Orthorhombic Y2ZnSi2 from first principles

Y2ZnSi2 was modelled from Y2GaSi2 (Immm) by replacing Ga by Zn.

We optimised the atoms and lattice with plane-wave r2SCAN, keeping the symmetry. For comparison we relaxed it with the hybrid HSE06.

Computing times, on virtual CPUs of a shared AMD EPYC server
Method | k-points | One run
r2SCAN | 10×10×10 | 67 s on 1 CPU
r2SCAN+D3(BJ)-ATM | 10×10×10 | 32 s on 1 CPU
HSE06 | 8×8×8 | 36 s on 4 CPUs
HSE12s | 8×8×8 | 43 s on 4 CPUs
One run is the wall time to compute the 5-atom cell from scratch, at fixed geometry with those k-points, plus any analysis of its bands, orbitals and charges, which differs between methods.

The plasma energy is the unscreened one, from the bands' slopes on the Fermi surface, which was sampled on a fine grid of its own, and not on the k-mesh. It is not the plasmon's energy, which is shifted by transitions between bands. Among metals that have been measured, Drude fits to optical data mostly come within 10% of such values for simple and noble metals. They are up to about 40% lower for transition metals and their compounds, and lower still for strongly correlated ones. The mean over directions is a root mean square. The resistivity is only the part that phonons cause in a perfect, ordered crystal, by the Boltzmann equation with harmonic phonons and no thermal expansion. In tests, half of 74 compounds measured 1.1 to 2 times r2SCAN's value, or 1.2 to 2.1 times PBEsol's, in part from their defects. A quarter measured more, carbides often several times as much, and a few about a third less than was computed. The mean over directions is the inverse of the mean conductivity, and is near a polycrystal's value. HSE06 tends to make a metal's bands too wide and its moments too large, so a GGA is often nearer to measurement.

data_Y2ZnSi2
_symmetry_space_group_name_H-M 'Immm'
_symmetry_Int_Tables_number 71
_cell_length_a 4.072
_cell_length_b 5.664
_cell_length_c 8.781
_cell_angle_alpha 90
_cell_angle_beta 90
_cell_angle_gamma 90
loop_
_atom_site_label
_atom_site_fract_x
_atom_site_fract_y
_atom_site_fract_z
Si1 0 0.288 0
Zn1 0.5 0 0
Y1 0 0 0.2915

At 0 K, r2SCAN finds no imaginary vibration in a supercell of 320 atoms.

Formation energy (eV/atom): r2SCAN gives −0.693, HSE06 gives −0.708
Volume per atom (Å³): r2SCAN gives 20.25, HSE06 gives 20.35
Resistivity from phonons at 300 K (mean over directions), in μΩ cm: r2SCAN gives 41.2
Drude plasma energy (mean over directions), in eV: r2SCAN gives 4.20

It has no band gap in r2SCAN, and the states at the Fermi level are mainly Y d. It has none in HSE06 or HSE12s either.